Relaxed structures: Ta2Pt

In Ta2Pt, one Ta atom in 16 was replaced by Nb or Hf. All runs used one cell of 24 atoms, in which the atoms and the lattice relaxed.

Nb substituting for Ta in Ta2Pt (I4/mcm), 1 in 16, relaxed in r2SCAN (VASP):
{"group": "Imm2", "cell": {"a": 9.052, "b": 10.332, "c": 9.038}, "sites": [["Nb", "2a", 0, 0, 0.6529], ["Pt", "8e", 0.2496, 0.375, 0.2497], ["Pt", "8e", 0.2499, 0.375, 0.7505], ["Ta", "2a", 0, 0, 0.3464], ["Ta", "2b", 0, 0.5, 0.3456], ["Ta", "2b", 0, 0.5, 0.6544], ["Ta", "4c", 0.1539, 0.5, 0.0001], ["Ta", "4c", 0.1546, 0, 0.9999], ["Ta", "4d", 0, 0.2494, 0.8454], ["Ta", "4d", 0, 0.2495, 0.1544], ["Ta", "8e", 0.1547, 0.2508, 0.5002]]}

Nb substituting for Ta in Ta2Pt (I4/mcm), 1 in 16, relaxed in PBEsol (VASP):
{"group": "Imm2", "cell": {"a": 9.001, "b": 10.256, "c": 8.99}, "sites": [["Nb", "2a", 0, 0, 0.6528], ["Pt", "8e", 0.2497, 0.375, 0.2496], ["Pt", "8e", 0.2499, 0.375, 0.7505], ["Ta", "2a", 0, 0, 0.3467], ["Ta", "2b", 0, 0.5, 0.3457], ["Ta", "2b", 0, 0.5, 0.6543], ["Ta", "4c", 0.1538, 0.5, 0.0001], ["Ta", "4c", 0.1544, 0, 0.9999], ["Ta", "4d", 0, 0.2493, 0.8455], ["Ta", "4d", 0, 0.2495, 0.1543], ["Ta", "8e", 0.1545, 0.2508, 0.5001]]}

Hf substituting for Ta in Ta2Pt (I4/mcm), 1 in 16, relaxed in r2SCAN (VASP):
{"group": "Imm2", "cell": {"a": 9.057, "b": 10.354, "c": 9.064}, "sites": [["Hf", "2a", 0, 0, 0.6556], ["Pt", "8e", 0.2493, 0.3751, 0.7503], ["Pt", "8e", 0.2493, 0.3745, 0.2503], ["Ta", "2a", 0, 0, 0.3376], ["Ta", "2b", 0, 0.5, 0.3458], ["Ta", "2b", 0, 0.5, 0.654], ["Ta", "4c", 0.1532, 0.5, 0.0012], ["Ta", "4c", 0.1542, 0, 0.0002], ["Ta", "4d", 0, 0.2494, 0.1532], ["Ta", "4d", 0, 0.2518, 0.848], ["Ta", "8e", 0.1548, 0.2524, 0.4999]]}

Hf substituting for Ta in Ta2Pt (I4/mcm), 1 in 16, relaxed in PBEsol (VASP):
{"group": "Imm2", "cell": {"a": 9.009, "b": 10.279, "c": 9.011}, "sites": [["Hf", "2a", 0, 0, 0.655], ["Pt", "8e", 0.2493, 0.3745, 0.2502], ["Pt", "8e", 0.2493, 0.3751, 0.7504], ["Ta", "2a", 0, 0, 0.3384], ["Ta", "2b", 0, 0.5, 0.3462], ["Ta", "2b", 0, 0.5, 0.6539], ["Ta", "4c", 0.1531, 0.5, 0.001], ["Ta", "4c", 0.1542, 0, 0.0003], ["Ta", "4d", 0, 0.2494, 0.1532], ["Ta", "4d", 0, 0.2517, 0.848], ["Ta", "8e", 0.1545, 0.2524, 0.4998]]}
